Computed properties of HfSn3Zr4P2 (Fmmm)

This crystal was derived from Hf2Zr2N (P4/mmm) by replacing 75% of the Hf by Ti in an ordered pattern, then replacing Ti by Sn, then replacing N by P.

How was it computed?
Structure relaxed by r2SCAN in our DFT code. Relaxed separately: the hybrid HSE06 (our DFT code), PBEsol (our DFT code) and the machine-learned potential MACE-MPA-0.

Computing times, on virtual CPUs of a shared AMD EPYC server
Method | k-points | One run
r2SCAN (our DFT code) | 7×7×7 | 1.8 min on 1 CPU
PBEsol (our DFT code) | 7×7×7 | 67 s on 1 CPU
r2SCAN (our DFT code, second run) | 7×7×7 | 86 s on 1 CPU
mBEEF (VASP) | 7×7×7 | not given
HSE06 (our DFT code) | 7×7×7 | 79 s on 16 CPUs
HISS (our DFT code) | 7×7×7 | 1.9 min on 16 CPUs
MACE-MPA-0 | n/a | under 1 s on 1 CPU
One run is the wall time to compute the 10-atom cell from scratch, at fixed geometry with those k-points, plus any analysis of its bands, orbitals and charges, which differs between methods.

A machine-learned potential finds that this structure, once disturbed, distorts and gains at least 684 meV per atom. The formation energy's elemental references include orthorhombic P. HSE06 tends to make a metal's bands too wide and its moments too large, so a GGA is often nearer to measurement. The density of states is a broadened average over interpolated bands, and can be 20% or more from the value at the Fermi level itself.

Where are the atoms?
The crystal is orthorhombic (Fmmm). Its primitive cell in POSCAR format:
HfSn3Zr4P2
1.0
-4.9228 5.1708 0
-4.9228 -5.1708 0
4.9228 0 4.792
P Zr Sn Hf
2 4 3 1
Direct
0.2572 0.2572 0.5
0.7428 0.7428 0.5
0 0 0
0.5 0.5 0
0 0.5 0
0.5 0 0
0.5 0 0.5
0 0.5 0.5
0 0 0.5
0.5 0.5 0.5

What is known of its stability?
At 0 K, r2SCAN finds it unstable, with imaginary vibration at the zone centre (down to 159i cm⁻¹). In r2SCAN it is unstable against its elements.

What does the calculation predict?
Property | r2SCAN | HSE06 | PBEsol | MACE-MPA-0
Formation energy (eV/atom) | 0.166 | 0.166 | 0.139 | 0.203
Volume per atom (Å³) | 24.40 | 24.27 | 23.72 | 24.43
Density of states at E_F (states/eV per atom) | 0.77 | 0.63 | 0.84 | n/a
Highest phonon at Γ (cm⁻¹) | 499 | 510 | 510 | 462

It has no band gap in r2SCAN. It has none in HSE06 or HISS either.